Crystal record: WMo3N4 (C2)

This crystal was built from WMo3P4 (C2; itself made from MoP by substitution) by replacing P by N.

We optimised the atoms and lattice with plane-wave r2SCAN in VASP, keeping the symmetry. For comparison we relaxed it with PBEsol (VASP) and the machine-learned potential MACE-MPA-0.

Computing times, on virtual CPUs of a shared server
Method | k-points | One run
r2SCAN (VASP) | 10×10×8 | 3.2 min on 6 CPUs
PBEsol (VASP) | 10×10×8 | 2.5 min on 2 CPUs
MACE-MPA-0 | n/a | under 1 s on 1 CPU
One run is the wall time to compute the 8-atom cell from scratch, at fixed geometry with those k-points, plus any analysis of its bands, orbitals and charges, which differs between methods.

The density of states is a broadened average over interpolated bands, and can be 20% or more from the value at the Fermi level itself.

{"space_group": "C2 (No. 5)", "abc_angstrom": [6.388, 4.963, 5.729], "angles": [90, 116.57, 90], "sites": [["N", "4c", 0.2438, 0.1645, 0.37], ["N", "4c", 0.249, 0.6686, 0.1222], ["Mo", "4c", 0.002, 0.4995, 0.2527], ["Mo", "2b", 0, 0.0005, 0.5], ["W", "2a", 0, 0.0008, 0]]}

At 0 K, MACE-MPA-0 finds no imaginary vibration in a supercell of 64 atoms.

Property | Method and value
Formation energy (eV/atom) | r2SCAN gives −0.384, PBEsol gives −0.490, MACE-MPA-0 gives −0.359
Volume per atom (Å³) | r2SCAN gives 10.15, PBEsol gives 9.97, MACE-MPA-0 gives 9.89
Bulk modulus (GPa) | MACE-MPA-0 gives 426
Density of states at E_F (states/eV per atom) | r2SCAN gives 0.52, PBEsol gives 0.52

It has no band gap in r2SCAN, and the states at the Fermi level are mainly Mo d. Local-orbital PBEsol in the program SIESTA disagrees on the formation energy, giving −0.716 eV/atom.